Relaxed structures: SmAg2In

In SmAg2In, every Sm atom was replaced by Y, La or Lu. Each began in the structure of SmAg2In, and the atoms and the lattice relaxed within its symmetry.

SmAg2In (I4/mmm), spin-polarized, relaxed in HISS (our DFT code) (doubtful: the k-mesh, or the interpolation on it, may be too coarse):
{"group": "I4/mmm", "cell": {"a": 5.026, "c": 6.963}, "sites": [["Ag", "4d", 0, 0.5, 0.25], ["In", "2b", 0, 0, 0.5], ["Sm", "2a", 0, 0, 0]]}

SmAg2In (I4/mmm), spin-polarized, relaxed in HSE06 (our DFT code) (doubtful: the k-mesh, or the interpolation on it, may be too coarse):
{"group": "I4/mmm", "cell": {"a": 5.042, "c": 7.004}, "sites": [["Ag", "4d", 0, 0.5, 0.25], ["In", "2b", 0, 0, 0.5], ["Sm", "2a", 0, 0, 0]]}

LuAg2In (I4/mmm), relaxed in PBEsol (VASP) (doubtful: the k-mesh, or the interpolation on it, may be too coarse):
{"group": "I4/mmm", "cell": {"a": 4.782, "c": 6.884}, "sites": [["Ag", "4d", 0, 0.5, 0.25], ["In", "2b", 0, 0, 0.5], ["Lu", "2a", 0, 0, 0]]}

LuAg2In (I4/mmm), relaxed in LDA+U (our DFT code) (doubtful: the k-mesh, or the interpolation on it, may be too coarse):
{"group": "I4/mmm", "cell": {"a": 4.722, "c": 6.788}, "sites": [["Ag", "4d", 0, 0.5, 0.25], ["In", "2b", 0, 0, 0.5], ["Lu", "2a", 0, 0, 0]]}

LuAg2In (I4/mmm), relaxed in r2SCAN (our DFT code) (doubtful: the k-mesh, or the interpolation on it, may be too coarse):
{"group": "I4/mmm", "cell": {"a": 4.827, "c": 6.933}, "sites": [["Ag", "4d", 0, 0.5, 0.25], ["In", "2b", 0, 0, 0.5], ["Lu", "2a", 0, 0, 0]]}

LuAg2In (I4/mmm), relaxed in OFR2 (VASP) (doubtful: the k-mesh, or the interpolation on it, may be too coarse):
{"group": "I4/mmm", "cell": {"a": 4.786, "c": 6.889}, "sites": [["Ag", "4d", 0, 0.5, 0.25], ["In", "2b", 0, 0, 0.5], ["Lu", "2a", 0, 0, 0]]}

LuAg2In (I4/mmm), relaxed in HISS (our DFT code) (doubtful: the k-mesh, or the interpolation on it, may be too coarse):
{"group": "I4/mmm", "cell": {"a": 4.934, "c": 6.73}, "sites": [["Ag", "4d", 0, 0.5, 0.25], ["In", "2b", 0, 0, 0.5], ["Lu", "2a", 0, 0, 0]]}

LuAg2In (I4/mmm), relaxed in HSE06 (our DFT code) (doubtful: the k-mesh, or the interpolation on it, may be too coarse):
{"group": "I4/mmm", "cell": {"a": 4.949, "c": 6.728}, "sites": [["Ag", "4d", 0, 0.5, 0.25], ["In", "2b", 0, 0, 0.5], ["Lu", "2a", 0, 0, 0]]}
